Relaxed structures: Pd2GeSi

Superlattices of Pd2GeSi and Pt2GeSi were built with (100) interfaces. Each has n planes of Pd and then n of Pt, and n was varied. Indices refer to the conventional cell of the ordered crystal (Pmn21). Each stands free: its atoms and lattice relaxed, so the two kinds of layer share one in-plane lattice. The two pure crystals are given unstrained, in the same structure.

PdPtGeSi (Pm), 1 + 1 superlattice, relaxed in PBE (VASP):
{"group": "Pm", "cell": {"a": 5.764, "b": 3.602, "c": 6.157, "beta": 90.03}, "sites": [["Ge", "1a", 0.0655, 0, 0.4199], ["Ge", "1b", 0.9343, 0.5, 0.9199], ["Pd", "1a", 0.2604, 0, 0.804], ["Pd", "1a", 0.7372, 0, 0.695], ["Pt", "1b", 0.2632, 0.5, 0.1875], ["Pt", "1b", 0.7403, 0.5, 0.3105], ["Si", "1a", 0.5653, 0, 0.0844], ["Si", "1b", 0.4338, 0.5, 0.5789]]}
